Relaxed structures: ZrTiO4

In ZrTiO4, every Ti atom was replaced by Si, Ge or Hf. Each began in the structure of ZrTiO4, and the atoms and the lattice relaxed within its symmetry.

ZrGeO4 (P21/c), relaxed in PBEsol:
{"group": "P2_1/c", "cell": {"a": 5.524, "b": 4.657, "c": 5.492, "beta": 111.02}, "sites": [["Ge", "2d", 0.5, 0, 0.5], ["O", "4e", 0.1716, 0.6683, 0.8728], ["O", "4e", 0.3619, 0.2135, 0.1718], ["Zr", "2a", 0, 0, 0]]}

ZrHfO4 (P21/c), held on the lattice of ZrTiO4, relaxed in PBEsol:
{"group": "P2_1/c", "cell": {"a": 5.608, "b": 4.745, "c": 5.621, "beta": 113.02}, "sites": [["Hf", "2d", 0.5, 0, 0.5], ["O", "4e", 0.1347, 0.6594, 0.8674], ["O", "4e", 0.3678, 0.1622, 0.1358], ["Zr", "2a", 0, 0, 0]]}
